Monoclinic HfGa2F8 from first principles

This crystal was built from TiGa2F8 (C2/m) by replacing Ti by Hf.

Structure relaxed by HSE06 in the program VASP. Also run on that structure: G0W0@r2SCAN (VASP). Relaxed separately: r2SCAN (VASP) and the machine-learned potential PET-MAD-S 1.6.

Computing times, on virtual CPUs of a shared Intel Xeon server
Method | k-points | One run
HSE06 (VASP) | 3×3×3 | not given
r2SCAN (VASP) | 5×5×5 | not given
rSCAN (GPAW) | 5×5×5 | 4.4 min on 6 CPUs
mBEEF (VASP) | 5×5×5 | not given
HSE12s (VASP) | 3×3×3 | not given
G0W0@r2SCAN (VASP) | 2×2×2 | not given
evGW@r2SCAN (VASP) | 2×2×2 | not given
G0W0+BSE (VASP) | 6×6×6 | not given
PET-MAD-S 1.6 | n/a | under 1 s on 1 CPU
One run is the wall time to compute the 11-atom cell from scratch, at fixed geometry with those k-points, plus any analysis of its bands, orbitals and charges, which differs between methods. Semilocal runs correct the energies, forces and stresses of HSE06 (VASP) for a coarse k-mesh, and a single run's time leaves them out. The time of a method with +BSE in its name includes its semilocal bands and screening, but not the run whose gap it borrows.

The G0W0@r2SCAN gap is rough, as its basis and k-mesh aren't fully converged. The HSE06 k-mesh is coarse, which can put its gap about 0.05 eV off.

The crystal is monoclinic, C2/m (No. 12), with a = 8.618 Å, b = 7.126 Å, c = 5.164 Å, β = 93.3°. Its sites are F 4i (0.789, 0, 0.139), 4i (0.365, 0, 0.434), 8j (0.067, 0.206, 0.243); Hf 2a (0, 0, 0); Ga 4i (0.556, 0, 0.221). Hf has 6 F at 2.00 Å.

Property | Method and value
Band gap (eV) | HSE06 gives 5.50, G0W0@r2SCAN gives 7.40, r2SCAN gives 4.77
Formation energy (eV/atom) | HSE06 gives −3.114, r2SCAN gives −3.226, PET-MAD-S 1.6 gives −3.199
Volume per atom (Å³) | HSE06 gives 14.39, r2SCAN gives 13.86, PET-MAD-S 1.6 gives 13.93
Harmonic-mean electron mass (m_e) | HSE06 gives 0.978
Harmonic-mean hole mass (m_e) | HSE06 gives 1.60, r2SCAN gives 1.79

In HSE06 the gap is direct. evGW@r2SCAN tends to overestimate gaps. The self-consistent evGW@r2SCAN in the program VASP gives a band gap of 8.34 eV. Excitons were added by the Bethe-Salpeter equation (G0W0+BSE, in VASP), on r2SCAN bands moved rigidly to the gap of G0W0@r2SCAN. In tests, such excitons' binding energies lay 10 to 90% above those of published calculations. The ions are held still. In a polar crystal their screening weakens the real binding, at times severalfold if it is well under 1 eV. The equation's k-mesh and limited bands can put its refractive index 5% off, or 10% near the absorption edge. Too narrow a borrowed gap puts the excitons too low by as much, and an index too high. In G0W0+BSE, the lowest direct exciton's binding energy is 1.29 eV, the lowest bright exciton's energy is 6.11 eV and the mean refractive index at 589 nm is 1.56. The binding energy counts from the smallest direct gap, and that exciton is bright.

At 0 K, PET-MAD-S 1.6 finds almost no stiffness against one strain.